Relaxed structures: Si7Ge

In Si7Ge, one Ge atom in 4 was replaced by Ga, Sn or Sb. All runs used one cell of 32 atoms, in which the atoms and the lattice relaxed.

Ga substituting for Ge in Si7Ge (P-43m), 1 in 4, relaxed in r2SCAN (VASP):
{"group": "I-43m", "cell": {"a": 10.932}, "sites": [["Ga", "2a", 0, 0, 0], ["Ge", "6b", 0, 0, 0.5], ["Si", "8c", 0.126, 0.126, 0.874], ["Si", "24g", 0.001, 0.25, 0.75], ["Si", "24g", 0.1259, 0.1259, 0.3734]]}

Ga substituting for Ge in Si7Ge (P-43m), 1 in 4, relaxed in PBEsol (VASP):
{"group": "I-43m", "cell": {"a": 10.921}, "sites": [["Ga", "2a", 0, 0, 0], ["Ge", "6b", 0, 0, 0.5], ["Si", "8c", 0.1258, 0.1258, 0.8742], ["Si", "24g", 0.0011, 0.25, 0.75], ["Si", "24g", 0.1259, 0.1259, 0.3733]]}

Ga substituting for Ge in Si7Ge (P-43m), 1 in 4, relaxed in LDA (GPAW):
{"group": "I-43m", "cell": {"a": 10.867}, "sites": [["Ga", "2a", 0, 0, 0], ["Ge", "6b", 0, 0, 0.5], ["Si", "8c", 0.1263, 0.1263, 0.8737], ["Si", "24g", 0.001, 0.2501, 0.7499], ["Si", "24g", 0.1259, 0.1259, 0.3733]]}

Sn substituting for Ge in Si7Ge (P-43m), 1 in 4, relaxed in r2SCAN (VASP):
{"group": "I-43m", "cell": {"a": 10.984}, "sites": [["Ge", "6b", 0, 0, 0.5], ["Si", "8c", 0.1333, 0.1333, 0.8667], ["Si", "24g", 0.0003, 0.252, 0.748], ["Si", "24g", 0.1251, 0.1251, 0.3738], ["Sn", "2a", 0, 0, 0]]}

Sn substituting for Ge in Si7Ge (P-43m), 1 in 4, relaxed in PBEsol (VASP):
{"group": "I-43m", "cell": {"a": 10.973}, "sites": [["Ge", "6b", 0, 0, 0.5], ["Si", "8c", 0.1334, 0.1334, 0.8666], ["Si", "24g", 0.0002, 0.252, 0.748], ["Si", "24g", 0.1251, 0.1251, 0.3738], ["Sn", "2a", 0, 0, 0]]}

Sn substituting for Ge in Si7Ge (P-43m), 1 in 4, relaxed in LDA (GPAW):
{"group": "I-43m", "cell": {"a": 10.914}, "sites": [["Ge", "6b", 0, 0, 0.5], ["Si", "8c", 0.1331, 0.1331, 0.8669], ["Si", "24g", 0.0002, 0.2519, 0.7481], ["Si", "24g", 0.1253, 0.1253, 0.3737], ["Sn", "2a", 0, 0, 0]]}

Sb substituting for Ge in Si7Ge (P-43m), 1 in 4, spin-polarized, relaxed in r2SCAN (VASP):
{"group": "I-43m", "cell": {"a": 10.972}, "sites": [["Ge", "6b", 0, 0, 0.5], ["Sb", "2a", 0, 0, 0], ["Si", "8c", 0.1353, 0.1353, 0.8647], ["Si", "24g", 0.0011, 0.2522, 0.2522], ["Si", "24g", 0.1256, 0.1256, 0.3738]]}

Sb substituting for Ge in Si7Ge (P-43m), 1 in 4, spin-polarized, relaxed in PBEsol (VASP):
{"group": "I-43m", "cell": {"a": 10.961}, "sites": [["Ge", "6b", 0, 0, 0.5], ["Sb", "2a", 0, 0, 0], ["Si", "8c", 0.1355, 0.1355, 0.8645], ["Si", "24g", 0.0014, 0.2522, 0.2522], ["Si", "24g", 0.1256, 0.1256, 0.3739]]}

Sb substituting for Ge in Si7Ge (P-43m), 1 in 4, spin-polarized, relaxed in LDA (GPAW):
{"group": "I-43m", "cell": {"a": 10.901}, "sites": [["Ge", "6b", 0, 0, 0.5], ["Sb", "2a", 0, 0, 0], ["Si", "8c", 0.1351, 0.1351, 0.8649], ["Si", "24g", 0.0013, 0.2521, 0.2521], ["Si", "24g", 0.1257, 0.1257, 0.3738]]}
